Relaxed structures: ScPb2TaS6

In ScPb2TaS6, every Ta atom was replaced by Sb or Bi. Each began in the structure of ScPb2TaS6, and the atoms and the lattice relaxed within its symmetry.

ScPb2BiS6 (Fm-3m), held on the lattice of ScPb2TaS6, relaxed in PBEsol (GPAW):
{"group": "Fm-3m", "cell": {"a": 9.676}, "sites": [["Bi", "4b", 0, 0, 0.5], ["Pb", "8c", 0.25, 0.25, 0.25], ["S", "24e", 0, 0, 0.2447], ["Sc", "4a", 0, 0, 0]]}
